Relaxed structures: La2NiZnSb4

Hydrostatic pressure was applied to La2NiZnSb4. The atoms and the lattice relaxed at each pressure.

La2NiZnSb4 (P-4m2), at 2 GPa, relaxed in PBEsol (Quantum ESPRESSO):
{"group": "P-4m2", "cell": {"a": 4.287, "c": 10.198}, "sites": [["La", "2g", 0, 0.5, 0.7504], ["Ni", "1c", 0.5, 0.5, 0.5], ["Sb", "1a", 0, 0, 0], ["Sb", "1b", 0.5, 0.5, 0], ["Sb", "2g", 0, 0.5, 0.3483], ["Zn", "1d", 0, 0, 0.5]]}

La2NiZnSb4 (P-4m2), at 4 GPa, relaxed in PBEsol (Quantum ESPRESSO):
{"group": "P-4m2", "cell": {"a": 4.264, "c": 10.075}, "sites": [["La", "2g", 0, 0.5, 0.75], ["Ni", "1c", 0.5, 0.5, 0.5], ["Sb", "1a", 0, 0, 0], ["Sb", "1b", 0.5, 0.5, 0], ["Sb", "2g", 0, 0.5, 0.347], ["Zn", "1d", 0, 0, 0.5]]}

La2NiZnSb4 (P-4m2), at 8 GPa, relaxed in PBEsol (Quantum ESPRESSO):
{"group": "P-4m2", "cell": {"a": 4.225, "c": 9.855}, "sites": [["La", "2g", 0, 0.5, 0.7493], ["Ni", "1c", 0.5, 0.5, 0.5], ["Sb", "1a", 0, 0, 0], ["Sb", "1b", 0.5, 0.5, 0], ["Sb", "2g", 0, 0.5, 0.3443], ["Zn", "1d", 0, 0, 0.5]]}
